Relaxed structures: Co2Al5

One point defect at a time was put into Co2Al5: Al-on-Co antisite (6-fold site); Co interstitial. The perfect cell has 28 atoms. Its lattice was held, and the atoms relaxed.

A neutral Al-on-Co antisite (6-fold site) in Co2Al5 (P63/mmc), 28-atom cell, relaxed in r2SCAN (VASP):
{"group": "P-6m2", "cell": {"a": 7.605, "c": 7.513}, "sites": [["Al", "1f", "2/3", "1/3", 0.5], ["Al", "2g", 0, 0, 0.2452], ["Al", "3j", 0.5324, 0.0648, 0], ["Al", "3k", 0.0704, 0.5352, 0.5], ["Al", "6n", 0.1945, 0.389, 0.1879], ["Al", "6n", 0.3717, 0.1858, 0.305], ["Co", "1c", "1/3", "2/3", 0], ["Co", "3j", 0.2528, 0.1264, 0], ["Co", "3k", 0.1273, 0.2547, 0.5]]}

A neutral Al-on-Co antisite (6-fold site) in Co2Al5 (P63/mmc), 28-atom cell, relaxed in PBEsol (GPAW):
{"group": "P-6m2", "cell": {"a": 7.623, "c": 7.536}, "sites": [["Al", "1e", "2/3", "1/3", 0], ["Al", "2g", 0, 0, 0.2545], ["Al", "3j", 0.072, 0.536, 0], ["Al", "3k", 0.5332, 0.0664, 0.5], ["Al", "6n", 0.1947, 0.3894, 0.3117], ["Al", "6n", 0.3722, 0.1861, 0.1953], ["Co", "1d", "1/3", "2/3", 0.5], ["Co", "3j", 0.1273, 0.2546, 0], ["Co", "3k", 0.2526, 0.1263, 0.5]]}

A neutral Co interstitial in Co2Al5 (P63/mmc), 28-atom cell, relaxed in r2SCAN (VASP):
{"group": "P3m1", "cell": {"a": 7.605, "c": 7.513}, "sites": [["Al", "1b", "1/3", "2/3", 0.0018], ["Al", "1b", "1/3", "2/3", 0.5064], ["Al", "3d", 0.1393, 0.2787, 0.5623], ["Al", "3d", 0.1414, 0.2827, 0.9403], ["Al", "3d", 0.2668, 0.1334, 0.2445], ["Al", "3d", 0.3831, 0.1915, 0.7599], ["Al", "3d", 0.5205, 0.041, 0.4269], ["Al", "3d", 0.5278, 0.0555, 0.0584], ["Co", "1a", 0, 0, 0.7517], ["Co", "1c", "2/3", "1/3", 0.2445], ["Co", "1c", "2/3", "1/3", 0.5906], ["Co", "3d", 0.0822, 0.5411, 0.752], ["Co", "3d", 0.206, 0.4119, 0.2534]]}

A neutral Co interstitial in Co2Al5 (P63/mmc), 28-atom cell, relaxed in PBEsol (GPAW):
{"group": "P3m1", "cell": {"a": 7.623, "c": 7.536}, "sites": [["Al", "1b", "1/3", "2/3", 0.493], ["Al", "1b", "1/3", "2/3", 0.9983], ["Al", "3d", 0.1389, 0.2777, 0.4384], ["Al", "3d", 0.1411, 0.2822, 0.059], ["Al", "3d", 0.2657, 0.1328, 0.7544], ["Al", "3d", 0.3834, 0.1917, 0.2401], ["Al", "3d", 0.5201, 0.0401, 0.5734], ["Al", "3d", 0.5284, 0.0567, 0.9424], ["Co", "1a", 0, 0, 0.2478], ["Co", "1c", "2/3", "1/3", 0.4107], ["Co", "1c", "2/3", "1/3", 0.7546], ["Co", "3d", 0.0824, 0.5412, 0.2478], ["Co", "3d", 0.2061, 0.4122, 0.7468]]}
